Mg3Zn2CdS3Se3 (Cm)

Mg3Zn2CdS3Se3 was built from MgZnSSe (R3m; itself made from Zn2SSe by substitution) by replacing 33.3% of the Zn by Cd in an ordered pattern.

Method
The geometry is from PBE (VASP, 450 eV cutoff) under symmetry constraints. Single-point runs followed with the hybrid PBE0@PBE (GPAW). Values from the machine-learned potential PET-MAD-S 1.6 follow a separate relaxation.

Computing times, on virtual CPUs of a shared server
Method | k-points | One run
PBE (VASP) | 5×5×4 | not given
SCAN (GPAW) | 5×5×4 | 21 min on 8 CPUs
PBE0@PBE (GPAW) | 3×3×2 | 3.1 min on 4 CPUs
PET-MAD-S 1.6 | n/a | under 1 s on 1 CPU
One run is the wall time to compute the 12-atom cell from scratch, at fixed geometry with those k-points, plus any analysis of its bands, orbitals and charges, which differs between methods.

The formation energy's elemental references include the S8 molecule.

Properties
Band gap (eV): PBE gives 1.65, PBE0@PBE gives 3.31
Formation energy (eV/atom): PBE gives −0.985, PET-MAD-S 1.6 gives −1.196
Volume per atom (Å³): PBE gives 24.30, PET-MAD-S 1.6 gives 23.66
Mean static permittivity: PBE gives 8.8
Bulk modulus (GPa): PET-MAD-S 1.6 gives 56
Mean electronic permittivity: PBE gives 5.39

In PBE the gap is direct in this ordered cell; the valence edge is mainly Se p and S p; the conduction edge is mainly Zn s and S s.

Stability
At 0 K, PBE finds no imaginary vibration at the zone centre. Its PBE energy of mixing from MgZnSSe and MgCdSSe in the R3m structure is −4 meV/atom.

Structure
The crystal is monoclinic, Cm (No. 8), with a = 7.085 Å, b = 12.285 Å, c = 7.100 Å, β = 109.3°. Its sites are Mg 4b (0.336, 0.3289, 0.011), 2a (0.337, 0, 0.011); S 4b (0.469, 0.3228, 0.379), 2a (0.441, 0, 0.378); Cd 2a (0.832, 0, 0.492); Zn 4b (0.330, 0.1661, 0.490); Se 2a (0.959, 0, 0.887), 4b (0.455, 0.1652, 0.862).